Relaxed structures: SnGe14Si

One point defect at a time was put into SnGe14Si: Ge vacancy (site 1 of 14); Ge vacancy (site 9 of 14). The perfect cell has 48 atoms. Its lattice was held, and the atoms relaxed.

A neutral Ge vacancy (site 1 of 14) in SnGe14Si (R3m), 48-atom cell, relaxed in r2SCAN:
47
Lattice="6.0658 3.5021 0 6.0658 -3.5021 0 -2.0219 -1.1674 -26.417" pbc="T T T"
Ge 4.045 -2.576 -25.912
Ge 2.242 1.295 -25.921
Ge 5.857 1.289 -25.912
Ge 4.047 -2.37 -23.415
Ge 2.06 1.189 -23.421
Ge 6.037 1.188 -23.415
Ge 0.012 0.007 -22.571
Ge 4.047 -0.006 -22.569
Ge 8.084 0.006 -22.569
Ge 0.015 0.008 -20.084
Ge 4.046 -0.012 -20.084
Ge 8.079 0.008 -20.084
Ge 4.046 2.336 -19.272
Ge 2.025 -1.166 -19.24
Ge 6.068 -1.165 -19.24
Sn 2.024 -1.167 -16.575
Sn 6.067 -1.166 -16.575
Sn 4.044 2.335 -16.596
Ge 4.046 -2.339 -15.505
Ge 2.026 1.17 -15.506
Ge 6.063 1.171 -15.505
Ge 4.045 -2.337 -13.044
Ge 2.022 1.167 -13.044
Ge 6.064 1.169 -13.044
Ge 0 0 -12.204
Ge 4.043 -0.001 -12.217
Ge 8.086 0 -12.217
Ge -0.001 -0.001 -9.718
Ge 4.042 -0.002 -9.739
Ge 8.085 -0.001 -9.739
Ge 2.027 -1.173 -8.903
Ge 6.064 -1.16 -8.903
Ge 4.034 2.329 -8.904
Ge 2.032 -1.177 -6.421
Ge 6.063 -1.154 -6.421
Ge 4.027 2.325 -6.422
Ge 4.069 -2.353 -5.597
Ge 1.989 1.149 -5.595
Ge 6.062 1.199 -5.597
Ge 4.075 -2.357 -3.104
Ge 1.982 1.144 -3.101
Ge 6.062 1.206 -3.104
Si 4.04 -0.002 -2.436
Si 8.084 -0.002 -2.436
Si -0.006 -0.004 -2.106
Ge 4.045 0.002 -0.053
Ge 8.09 0 -0.053

A neutral Ge vacancy (site 1 of 14) in SnGe14Si (R3m), 48-atom cell, relaxed in PBEsol:
47
Lattice="6.067 3.5028 0 6.067 -3.5028 0 -2.0223 -1.1676 -26.3745" pbc="T T T"
Ge 4.044 -2.642 -25.929
Ge 2.3 1.328 -25.938
Ge 5.801 1.321 -25.929
Ge 4.049 -2.377 -23.426
Ge 2.067 1.194 -23.431
Ge 6.033 1.192 -23.426
Ge 0.018 0.01 -22.573
Ge 4.049 -0.01 -22.572
Ge 8.083 0.009 -22.572
Ge 0.02 0.012 -20.082
Ge 4.048 -0.016 -20.082
Ge 8.077 0.011 -20.082
Ge 4.048 2.337 -19.275
Ge 2.027 -1.166 -19.229
Ge 6.07 -1.165 -19.229
Sn 2.025 -1.168 -16.564
Sn 6.068 -1.165 -16.564
Sn 4.046 2.336 -16.596
Ge 4.048 -2.342 -15.49
Ge 2.028 1.171 -15.491
Ge 6.062 1.174 -15.49
Ge 4.046 -2.339 -13.022
Ge 2.022 1.167 -13.022
Ge 6.064 1.171 -13.022
Ge 0.001 0 -12.175
Ge 4.044 -0.002 -12.193
Ge 8.087 0 -12.193
Ge -0.001 -0.001 -9.681
Ge 4.042 -0.003 -9.71
Ge 8.086 -0.001 -9.71
Ge 2.029 -1.175 -8.867
Ge 6.064 -1.158 -8.867
Ge 4.031 2.328 -8.869
Ge 2.036 -1.18 -6.38
Ge 6.063 -1.149 -6.38
Ge 4.022 2.322 -6.381
Ge 4.075 -2.358 -5.55
Ge 1.982 1.144 -5.549
Ge 6.062 1.206 -5.55
Ge 4.098 -2.371 -3.053
Ge 1.959 1.131 -3.05
Ge 6.063 1.231 -3.053
Si 4.041 -0.002 -2.425
Si 8.085 -0.002 -2.425
Si -0.007 -0.004 -1.922
Ge 4.045 0.002 -0.043
Ge 8.091 -0.001 -0.043

A neutral Ge vacancy (site 9 of 14) in SnGe14Si (R3m), 48-atom cell, spin-polarized, relaxed in r2SCAN:
47
Lattice="6.0658 3.5021 0 6.0658 -3.5021 0 -2.0219 -1.1674 -26.417" pbc="T T T"
Ge 4.045 -2.336 -25.716
Ge 2.022 1.168 -25.716
Ge 6.065 1.169 -25.716
Ge 4.045 -2.336 -23.239
Ge 2.022 1.167 -23.239
Ge 6.065 1.169 -23.239
Ge 0 0 -22.407
Ge 4.044 -0.001 -22.418
Ge 8.087 0 -22.418
Ge 0 0 -19.921
Ge 4.044 0 -19.94
Ge 8.087 0 -19.94
Ge 2.03 -1.172 -19.1
Ge 6.066 -1.158 -19.1
Ge 4.035 2.33 -19.1
Sn 2.012 -1.164 -16.429
Sn 6.064 -1.178 -16.429
Sn 4.048 2.337 -16.427
Ge 4.057 -2.345 -15.299
Ge 2.003 1.157 -15.296
Ge 6.064 1.183 -15.299
Ge 4.263 -2.46 -12.829
Ge 1.798 1.038 -12.824
Ge 6.067 1.42 -12.829
Ge 4.044 0.001 -12.299
Ge 8.089 -0.001 -12.299
Ge 0.002 0.001 -10.14
Ge 4.045 0.001 -9.852
Ge 8.089 0.001 -9.852
Ge 6.067 -1.201 -9.115
Ge 1.993 -1.149 -9.115
Ge 4.076 2.353 -9.116
Ge 1.997 -1.152 -6.63
Ge 6.067 -1.197 -6.63
Ge 4.071 2.35 -6.63
Ge 4.033 -2.327 -5.808
Ge 2.035 1.175 -5.807
Ge 6.067 1.154 -5.808
Ge 4.038 -2.33 -3.32
Ge 2.029 1.172 -3.32
Ge 6.067 1.16 -3.32
Si 0 0 -2.561
Si 4.045 0 -2.544
Si 8.088 0.001 -2.544
Ge 0 0 -0.135
Ge 4.044 0 -0.124
Ge 8.088 0.001 -0.124

A neutral Ge vacancy (site 9 of 14) in SnGe14Si (R3m), 48-atom cell, spin-polarized, relaxed in PBEsol:
47
Lattice="6.067 3.5028 0 6.067 -3.5028 0 -2.0223 -1.1676 -26.3745" pbc="T T T"
Ge 4.046 -2.337 -25.674
Ge 2.022 1.168 -25.674
Ge 6.066 1.17 -25.674
Ge 4.048 -2.337 -23.197
Ge 2.024 1.168 -23.197
Ge 6.067 1.171 -23.197
Ge 0.003 0.002 -22.36
Ge 4.046 0 -22.374
Ge 8.09 0.002 -22.374
Ge 0.003 0.001 -19.872
Ge 4.047 0.001 -19.895
Ge 8.091 0.001 -19.895
Ge 2.034 -1.172 -19.054
Ge 6.069 -1.156 -19.054
Ge 4.038 2.331 -19.055
Sn 2.006 -1.158 -16.386
Sn 6.067 -1.186 -16.386
Sn 4.06 2.344 -16.386
Ge 4.053 -2.34 -15.232
Ge 2.015 1.163 -15.23
Ge 6.067 1.177 -15.232
Ge 4.338 -2.505 -12.759
Ge 1.722 0.994 -12.756
Ge 6.066 1.506 -12.759
Ge 4.042 0.001 -12.308
Ge 8.089 -0.003 -12.308
Ge 0 0 -10.256
Ge 4.043 0 -9.851
Ge 8.088 -0.001 -9.851
Ge 6.066 -1.226 -9.125
Ge 1.971 -1.139 -9.125
Ge 4.094 2.364 -9.126
Ge 1.995 -1.152 -6.642
Ge 6.066 -1.199 -6.642
Ge 4.071 2.351 -6.642
Ge 4.031 -2.328 -5.81
Ge 2.034 1.174 -5.809
Ge 6.066 1.152 -5.81
Ge 4.038 -2.332 -3.323
Ge 2.029 1.171 -3.322
Ge 6.067 1.16 -3.323
Si -0.001 0 -2.564
Si 4.045 0 -2.546
Si 8.089 0 -2.546
Ge -0.001 0 -0.139
Ge 4.045 0 -0.127
Ge 8.089 0.001 -0.127
